Relaxed structures: TaSi2

In TaSi2, every Ta atom was replaced by V, Nb, Hf or W. Each began in the structure of TaSi2, and the atoms and the lattice relaxed within its symmetry.

TaSi2 (P6422), relaxed in PBE:
{"group": "P6_422", "cell": {"a": 4.807, "c": 6.594}, "sites": [["Si", "6i", 0.1589, 0.3178, 0], ["Ta", "3c", 0, 0.5, "1/3"]]}

HfSi2 (P6422), relaxed in PBE:
{"group": "P6_422", "cell": {"a": 4.958, "c": 6.862}, "sites": [["Hf", "3c", 0, 0.5, "1/3"], ["Si", "6i", 0.1592, 0.3184, 0]]}

WSi2 (P6422), held on the lattice of TaSi2, relaxed in PBE:
{"group": "P6_422", "cell": {"a": 4.807, "c": 6.594}, "sites": [["Si", "6i", 0.1636, 0.3272, 0], ["W", "3c", 0, 0.5, "1/3"]]}
